Relaxed structures: NbRu2Al

In NbRu2Al, one Ru atom in 16 was replaced by Pd or Cd. All runs used one cell of 32 atoms, in which the atoms and the lattice relaxed.

Pd substituting for Ru in NbRu2Al (Fm-3m), 1 in 16, relaxed in r2SCAN (VASP):
{"group": "F-43m", "cell": {"a": 12.327}, "sites": [["Al", "16e", 0.1243, 0.1243, 0.3757], ["Al", "16e", 0.1255, 0.1255, 0.8745], ["Nb", "16e", 0.1248, 0.1248, 0.6248], ["Nb", "16e", 0.1266, 0.1266, 0.1266], ["Pd", "4a", 0, 0, 0], ["Ru", "4b", 0, 0, 0.5], ["Ru", "4c", 0.25, 0.25, 0.25], ["Ru", "4d", 0.25, 0.25, 0.75], ["Ru", "24f", 0, 0, 0.2498], ["Ru", "24g", 0, 0.25, 0.75]]}

Pd substituting for Ru in NbRu2Al (Fm-3m), 1 in 16, relaxed in PBEsol (VASP):
{"group": "F-43m", "cell": {"a": 12.262}, "sites": [["Al", "16e", 0.1243, 0.1243, 0.3757], ["Al", "16e", 0.1254, 0.1254, 0.8746], ["Nb", "16e", 0.1248, 0.1248, 0.6248], ["Nb", "16e", 0.1268, 0.1268, 0.1268], ["Pd", "4a", 0, 0, 0], ["Ru", "4b", 0, 0, 0.5], ["Ru", "4c", 0.25, 0.25, 0.25], ["Ru", "4d", 0.25, 0.25, 0.75], ["Ru", "24f", 0, 0, 0.2496], ["Ru", "24g", 0.0001, 0.25, 0.75]]}

Pd substituting for Ru in NbRu2Al (Fm-3m), 1 in 16, relaxed in N12 (VASP):
{"group": "F-43m", "cell": {"a": 12.268}, "sites": [["Al", "16e", 0.1244, 0.1244, 0.3756], ["Al", "16e", 0.1252, 0.1252, 0.8748], ["Nb", "16e", 0.1248, 0.1248, 0.6248], ["Nb", "16e", 0.1267, 0.1267, 0.1267], ["Pd", "4a", 0, 0, 0], ["Ru", "4b", 0, 0, 0.5], ["Ru", "4c", 0.25, 0.25, 0.25], ["Ru", "4d", 0.25, 0.25, 0.75], ["Ru", "24f", 0, 0, 0.2495], ["Ru", "24g", 0, 0.25, 0.75]]}

Cd substituting for Ru in NbRu2Al (Fm-3m), 1 in 16, relaxed in r2SCAN (VASP):
{"group": "F-43m", "cell": {"a": 12.369}, "sites": [["Al", "16e", 0.1238, 0.1238, 0.3762], ["Al", "16e", 0.1274, 0.1274, 0.8726], ["Cd", "4a", 0, 0, 0], ["Nb", "16e", 0.1244, 0.1244, 0.6244], ["Nb", "16e", 0.1279, 0.1279, 0.1279], ["Ru", "4b", 0, 0, 0.5], ["Ru", "4c", 0.25, 0.25, 0.25], ["Ru", "4d", 0.25, 0.25, 0.75], ["Ru", "24f", 0, 0, 0.2498], ["Ru", "24g", 0.0003, 0.25, 0.75]]}

Cd substituting for Ru in NbRu2Al (Fm-3m), 1 in 16, relaxed in PBEsol (VASP):
{"group": "F-43m", "cell": {"a": 12.304}, "sites": [["Al", "16e", 0.1238, 0.1238, 0.3762], ["Al", "16e", 0.1274, 0.1274, 0.8726], ["Cd", "4a", 0, 0, 0], ["Nb", "16e", 0.1244, 0.1244, 0.6244], ["Nb", "16e", 0.1282, 0.1282, 0.1282], ["Ru", "4b", 0, 0, 0.5], ["Ru", "4c", 0.25, 0.25, 0.25], ["Ru", "4d", 0.25, 0.25, 0.75], ["Ru", "24f", 0, 0, 0.2497], ["Ru", "24g", 0.0003, 0.25, 0.75]]}

Cd substituting for Ru in NbRu2Al (Fm-3m), 1 in 16, relaxed in N12 (VASP):
{"group": "F-43m", "cell": {"a": 12.309}, "sites": [["Al", "16e", 0.1239, 0.1239, 0.3761], ["Al", "16e", 0.1269, 0.1269, 0.8731], ["Cd", "4a", 0, 0, 0], ["Nb", "16e", 0.1245, 0.1245, 0.6245], ["Nb", "16e", 0.1282, 0.1282, 0.1282], ["Ru", "4b", 0, 0, 0.5], ["Ru", "4c", 0.25, 0.25, 0.25], ["Ru", "4d", 0.25, 0.25, 0.75], ["Ru", "24f", 0, 0, 0.2494], ["Ru", "24g", 0.0003, 0.25, 0.75]]}
